Crystal record: Cr2SnO6 (Aea2)

The starting structure is that of Bi2WO6 (Aea2), with Bi replaced by Cr, and W replaced by Sn.

VASP relaxed the atoms and the lattice in PBE+U, with PBE PAW potentials (O, Cr_pv, Sn_d), a 520 eV cutoff, Gaussian smearing of 0.05 eV, U = 3.7 eV on Cr d and 5×5×5 k-points along the computed cell's own vectors. r2SCAN was run once at that geometry, with no U, from the same starting spins. Its potential for Cr has the 3p shell in the core. The spins are collinear and spin–orbit coupling is left out, so no moment has an orbital part. An atom's moment is the part within a sphere round it, so the atoms' moments needn't add up to the cell's. In a test, such moments on V to Ni lay typically 0.2 to 0.4 μB from measured ordered moments. In a test, a search of spin orders like the one below ended with antiparallel spins for three in four known antiferromagnets, and with parallel ones for seven in eight ferromagnets.

Computing times, on virtual CPUs of a shared Intel Xeon server
Method | k-points | Work | Runs | Total CPU time
PBE+U (VASP) | 5×5×5 | 1 cell of 18 atoms, relaxed | 4 | 68 min
r2SCAN (VASP) | 5×5×5 | 1 cell of 18 atoms, fixed geometry | 1 | 43 min
A total includes any relaxation, mostly from another method's geometry, and further runs for band edges, spin states, other properties or references, whose cells and meshes can differ.

The atoms moved far, or the cell changed much in shape, as it relaxed. So its bonds may not be those of the starting structure. The PBE+U formation energy is against the pure elements, each relaxed by the same method but with no U on Cr. It includes the fitted corrections of Wang et al. (2021) that the Materials Project uses: −0.687 eV for each O and −1.999 eV for each Cr. In a test on known compounds, such values lay typically 0.05 eV per atom from measured enthalpies, and over 0.18 in one case of ten. It doesn't show whether the crystal is stable against other compounds.

Net spin moment of the 18-atom cell: PBE+U gives 8.00 μB, r2SCAN gives 8.00 μB
Formation energy: PBE+U gives −1.877 eV/atom
Volume: PBE+U gives 10.09 Å³ per atom

In PBE+U the state given has parallel spins, and a gap at the computed k-points. Its spins started with sizes of 4 μB on Cr. The crystal was first relaxed from a start with parallel spins, and two other patterns of signs were then tried at that geometry. The first state is the one given. The nearest other had antiparallel spins that cancel, and lay 24 meV per atom of Cr above it. An order that wasn't tried may lie lower. The relaxation kept the symmetry of the atoms and their starting spins. Any distortions of under 0.02 Å were then averaged out.

The crystal is orthorhombic (Aea2). Its 18-atom cell in POSCAR format:
Cr2SnO6
1.0
4.8593 0 0
0 7.3223 2.5531
0 -7.3223 2.5531
O Cr Sn
12 4 2
Direct
0.2294 0.4466 0.2423
0.7706 0.2423 0.4466
0.2706 0.9466 0.7423
0.7294 0.7423 0.9466
0.3068 0.0871 0.2318
0.6932 0.2318 0.0871
0.7418 0.0958 0.6232
0.2582 0.6232 0.0958
0.7582 0.5958 0.1232
0.2418 0.1232 0.5958
0.8068 0.7318 0.5871
0.1932 0.5871 0.7318
0.0358 0.78 0.4273
0.9642 0.4273 0.78
0.4642 0.28 0.9273
0.5358 0.9273 0.28
0.5 0.4757 0.4757
0 0.9757 0.9757

Spin moments in μB, in the same order of atoms:
PBE+U: −0.10 −0.10 −0.10 −0.10 −0.07 −0.07 −0.19 −0.19 −0.19 −0.19 −0.07 −0.07 2.33 2.33 2.33 2.33 0.03 0.03
r2SCAN: −0.07 −0.07 −0.07 −0.07 −0.04 −0.04 −0.16 −0.16 −0.16 −0.16 −0.04 −0.04 2.23 2.23 2.23 2.23 0.03 0.03